Relaxed structures: ErAgSi

Films of ErAgSi with (10-10) faces were cut to different thicknesses. Each has the bulk's composition, and bare surfaces. The in-plane lattice was held at the bulk's, and all atoms relaxed.

ErAgSi (P-62m), spin-polarized, relaxed in r2SCAN:
{"group": "P-62m", "cell": {"a": 6.982, "c": 4.158}, "sites": [["Ag", "3g", 0, 0.7497, 0.5], ["Er", "3f", 0, 0.4184, 0], ["Si", "1a", 0, 0, 0], ["Si", "2d", "1/3", "2/3", 0.5]]}

The (10-10) surface of ErAgSi (P-62m), 6.0 Å film, spin-polarized, relaxed in PBEsol:
9
Lattice="4.1759 0 0 0 6.9114 0 0 0 18.0508" pbc="T T F"
Er 0 1.914 6.548
Si 2.088 0.022 7.028
Ag 2.088 4.406 7.604
Ag 2.088 1.774 9.025
Si 0 3.378 9.025
Er 0 6.355 9.025
Ag 2.088 4.406 10.447
Si 2.088 0.022 11.023
Er 0 1.914 11.503
